Relaxed structures: Ag3BiS2Te2

In Ag3BiS2Te2, every Bi atom was replaced by Nb or Ta. Each began in the structure of Ag3BiS2Te2, and the atoms and the lattice relaxed within its symmetry.

Ag3BiS2Te2 (C2), relaxed in PBEsol (our DFT code):
{"group": "C2", "cell": {"a": 13.414, "b": 6.046, "c": 6.166, "beta": 116.39}, "sites": [["Ag", "2a", 0, 0.9768, 0], ["Ag", "4c", 0.2499, 0.514, 0.2903], ["Bi", "2b", 0, 0.5552, 0.5], ["S", "4c", 0.1308, 0.7814, 0.365], ["Te", "4c", 0.1344, 0.2538, 0.8951]]}

Ag3BiS2Te2 (C2), relaxed in mBEEF (VASP):
{"group": "C2", "cell": {"a": 13.533, "b": 6.128, "c": 6.268, "beta": 116.08}, "sites": [["Ag", "2a", 0, 0.0025, 0], ["Ag", "4c", 0.2466, 0.5078, 0.284], ["Bi", "2b", 0, 0.5453, 0.5], ["S", "4c", 0.1231, 0.7743, 0.3694], ["Te", "4c", 0.1379, 0.2592, 0.8881]]}

Ag3BiS2Te2 (C2), relaxed in HSE06 (our DFT code):
{"group": "C2", "cell": {"a": 13.537, "b": 6.109, "c": 6.298, "beta": 116.09}, "sites": [["Ag", "2a", 0, 0.0122, 0], ["Ag", "4c", 0.2446, 0.4996, 0.3022], ["Bi", "2b", 0, 0.5438, 0.5], ["S", "4c", 0.1175, 0.7699, 0.3659], ["Te", "4c", 0.1412, 0.2677, 0.8781]]}

Ag3NbS2Te2 (C2), relaxed in r2SCAN (our DFT code):
{"group": "C2", "cell": {"a": 13.263, "b": 6.054, "c": 6.062, "beta": 115.55}, "sites": [["Ag", "2a", 0, 0.9624, 0], ["Ag", "4c", 0.246, 0.5247, 0.29], ["Nb", "2b", 0, 0.5426, 0.5], ["S", "4c", 0.1158, 0.7576, 0.397], ["Te", "4c", 0.1219, 0.2804, 0.8664]]}

Ag3NbS2Te2 (C2), relaxed in HSE06 (our DFT code):
{"group": "C2", "cell": {"a": 13.281, "b": 6.107, "c": 6.106, "beta": 115.63}, "sites": [["Ag", "2a", 0, 0.9707, 0], ["Ag", "4c", 0.2467, 0.5212, 0.2874], ["Nb", "2b", 0, 0.5432, 0.5], ["S", "4c", 0.1142, 0.7534, 0.3953], ["Te", "4c", 0.1213, 0.2836, 0.8615]]}

Ag3TaS2Te2 (C2), relaxed in mBEEF (VASP):
{"group": "C2", "cell": {"a": 13.335, "b": 6.106, "c": 6.096, "beta": 115.95}, "sites": [["Ag", "2a", 0, 0.9883, 0], ["Ag", "4c", 0.2464, 0.5218, 0.2742], ["S", "4c", 0.1133, 0.7481, 0.3943], ["Ta", "2b", 0, 0.541, 0.5], ["Te", "4c", 0.1221, 0.2808, 0.8613]]}

Ag3TaS2Te2 (C2), relaxed in r2SCAN (our DFT code):
{"group": "C2", "cell": {"a": 13.249, "b": 6.066, "c": 6.068, "beta": 115.52}, "sites": [["Ag", "2a", 0, 0.9676, 0], ["Ag", "4c", 0.2467, 0.5229, 0.2913], ["S", "4c", 0.1144, 0.7557, 0.3953], ["Ta", "2b", 0, 0.5416, 0.5], ["Te", "4c", 0.1225, 0.282, 0.8654]]}

Ag3TaS2Te2 (C2), relaxed in HSE06 (our DFT code):
{"group": "C2", "cell": {"a": 13.286, "b": 6.117, "c": 6.11, "beta": 115.58}, "sites": [["Ag", "2a", 0, 0.9751, 0], ["Ag", "4c", 0.247, 0.5198, 0.2887], ["S", "4c", 0.1131, 0.7526, 0.3935], ["Ta", "2b", 0, 0.5421, 0.5], ["Te", "4c", 0.1223, 0.2842, 0.8613]]}

Ag3TaS2Te2 (C2), held on the lattice of Ag3BiS2Te2, relaxed in PBEsol (our DFT code):
{"group": "C2", "cell": {"a": 13.414, "b": 6.046, "c": 6.166, "beta": 116.39}, "sites": [["Ag", "2a", 0, 0.968, 0], ["Ag", "4c", 0.2467, 0.5242, 0.2862], ["S", "4c", 0.1156, 0.7538, 0.3951], ["Ta", "2b", 0, 0.5454, 0.5], ["Te", "4c", 0.1214, 0.2805, 0.8637]]}

Ag3TaS2Te2 (C2), held on the lattice of Ag3BiS2Te2, relaxed in r2SCAN (our DFT code):
{"group": "C2", "cell": {"a": 13.587, "b": 6.107, "c": 6.248, "beta": 116.05}, "sites": [["Ag", "2a", 0, 0.9735, 0], ["Ag", "4c", 0.2463, 0.5235, 0.286], ["S", "4c", 0.1127, 0.7504, 0.3955], ["Ta", "2b", 0, 0.5424, 0.5], ["Te", "4c", 0.1215, 0.2833, 0.8604]]}

Ag3TaS2Te2 (C2), held on the lattice of Ag3BiS2Te2, relaxed in HSE06 (our DFT code):
{"group": "C2", "cell": {"a": 13.547, "b": 6.11, "c": 6.295, "beta": 116.06}, "sites": [["Ag", "2a", 0, 0.9784, 0], ["Ag", "4c", 0.2455, 0.5219, 0.2812], ["S", "4c", 0.112, 0.7487, 0.3959], ["Ta", "2b", 0, 0.5419, 0.5], ["Te", "4c", 0.1211, 0.2844, 0.8575]]}
